Relaxed structures: CaHfNP

Films of CaHfNP with (11-20) faces were cut to different thicknesses. Each has the bulk's composition, and bare surfaces. Indices refer to the conventional cell of the ordered crystal (R3m). The in-plane lattice was held at the bulk's, and all atoms relaxed.

The (11-20) surface of CaHfNP (R3m), 3.5 Å film, relaxed in PBE (GPAW):
8
Lattice="6.588 -0.0016 0 -1.8698 5.7867 0 0 0 14.7521" pbc="T T F"
P 3.746 4.122 6.086
Ca 3.12 0.246 6.491
N 0.958 1.542 6.972
Hf -0.747 2.768 6.991
N 0.023 4.435 7.78
Hf -1.682 5.662 7.761
Ca 2.185 3.139 8.261
P 4.681 1.229 8.666

The (11-20) surface of CaHfNP (R3m), 5.3 Å film, relaxed in PBE (GPAW):
12
Lattice="6.588 -0.0016 0 -1.8698 5.7867 0 0 0 16.5043" pbc="T T F"
P 3.834 3.739 5.741
Ca 2.93 1.03 5.755
Hf -0.673 2.705 6.715
N 0.929 1.385 6.75
Hf 0.46 0.053 8.252
P 4.599 1.038 8.252
Ca 2.297 3.237 8.252
N -0.164 3.987 8.252
N 0.929 1.385 9.754
Hf -0.673 2.705 9.79
Ca 2.93 1.03 10.75
P 3.834 3.739 10.763

The (11-20) surface of CaHfNP (R3m), 7.0 Å film, relaxed in PBE (GPAW):
16
Lattice="6.588 -0.0016 0 -1.8698 5.7867 0 0 0 18.2564" pbc="T T F"
P 3.84 4.231 5.902
Ca 3.011 0.193 6.249
Hf -0.675 2.816 6.71
N 0.933 1.465 6.805
N 0.059 4.382 7.765
Hf -1.708 5.638 7.803
Ca 2.214 3.02 8.037
P 4.611 1.396 8.258
P 3.676 4.289 9.998
Ca 3.149 0.127 10.22
N 0.994 1.489 10.491
Hf -0.773 2.745 10.453
N -0.002 4.359 11.452
Hf -1.61 5.71 11.546
Ca 2.076 3.086 12.008
P 4.775 1.337 12.354
